Computed properties of Pb7C3Ge4 (R3m)

Pb7C3Ge4 was built from Si7C3Ge4 (R3m; itself made from SiGe by substitution) by replacing Si by Pb.

We optimised the atoms and lattice with plane-wave PBE in VASP, keeping the symmetry. For comparison we relaxed it with the machine-learned potential PET-MAD-S 1.6.

Computing times, on virtual CPUs of a shared server
Method | k-points | One run
PBE (VASP) | 8×8×8 | 5.2 min on 16 CPUs
PET-MAD-S 1.6 | n/a | under 1 s on 1 CPU
One run is the wall time to compute the 14-atom cell from scratch, at fixed geometry with those k-points, plus any analysis of its bands, orbitals and charges, which differs between methods.

The density of states is a broadened average over interpolated bands, and can be 20% or more from the value at the Fermi level itself. The formation energy's elemental references include diamond-cubic C.

The crystal is trigonal (R3m). Its primitive cell in fractional coordinates:
a, b, c = 4.203, 4.203, 24.89 Å; α, β, γ = 90°, 94.84°, 120°
C 0.6425 0.3212 0.9637
C 0.2282 0.6141 0.8423
C 0.0563 0.0282 0.0845
Pb 0.9933 0.9967 0.99
Pb 0.5801 0.29 0.8701
Pb 0.1666 0.5833 0.7499
Pb 0.7263 0.8632 0.5895
Pb 0.287 0.1435 0.4305
Pb 0.8476 0.4238 0.2714
Pb 0.4061 0.703 0.1091
Ge 0.8003 0.9001 0.7004
Ge 0.3614 0.1807 0.5421
Ge 0.922 0.461 0.383
Ge 0.4823 0.7412 0.2235

Property | Method and value
Formation energy (eV/atom) | PBE gives 0.895, PET-MAD-S 1.6 gives 0.883
Volume per atom (Å³) | PBE gives 27.07, PET-MAD-S 1.6 gives 26.26
Bulk modulus (GPa) | PET-MAD-S 1.6 gives 54
Density of states within 0.4 eV of E_F (states/eV per atom) | PBE gives 0.25

It has no band gap in PBE, and the states at the Fermi level are mainly Ge p, Pb p and C p.

At 0 K, PET-MAD-S 1.6 finds no imaginary vibration in a supercell of 56 atoms. In PBE it is unstable against its elements.